Relaxed structures: PrNi2B2C

Biaxial strain was applied to PrNi2B2C in the (110) plane. Positive strain is tensile. Indices refer to the conventional cell of the ordered crystal (I4/mmm). The atoms and the rest of the lattice relaxed, so that the only stress is the imposed one.

PrNi2B2C (I4/mmm), -1.2% biaxial strain in the (110) plane, spin-polarized, relaxed in PBEsol (VASP):
{"group": "Fmmm", "cell": {"a": 5.018, "b": 5.139, "c": 9.946}, "sites": [["B", "8i", 0, 0, 0.3502], ["C", "4b", 0, 0, 0.5], ["Ni", "8f", 0.25, 0.25, 0.25], ["Pr", "4a", 0, 0, 0]]}

PrNi2B2C (I4/mmm), +1.2% biaxial strain in the (110) plane, spin-polarized, relaxed in PBEsol (VASP):
{"group": "Fmmm", "cell": {"a": 5.043, "b": 5.14, "c": 10.188}, "sites": [["B", "8i", 0, 0, 0.3525], ["C", "4b", 0, 0, 0.5], ["Ni", "8f", 0.25, 0.25, 0.25], ["Pr", "4a", 0, 0, 0]]}

PrNi2B2C (I4/mmm), +2.4% biaxial strain in the (110) plane, spin-polarized, relaxed in PBEsol (VASP):
{"group": "Fmmm", "cell": {"a": 4.997, "b": 5.201, "c": 10.308}, "sites": [["B", "8i", 0, 0, 0.3536], ["C", "4b", 0, 0, 0.5], ["Ni", "8f", 0.25, 0.25, 0.25], ["Pr", "4a", 0, 0, 0]]}

PrNi2B2C (I4/mmm), +2.4% biaxial strain in the (110) plane, other dimensions held, spin-polarized, relaxed in PBEsol (VASP):
{"group": "Fmmm", "cell": {"a": 5.079, "b": 5.201, "c": 10.308}, "sites": [["B", "8i", 0, 0, 0.3535], ["C", "4b", 0, 0, 0.5], ["Ni", "8f", 0.25, 0.25, 0.25], ["Pr", "4a", 0, 0, 0]]}
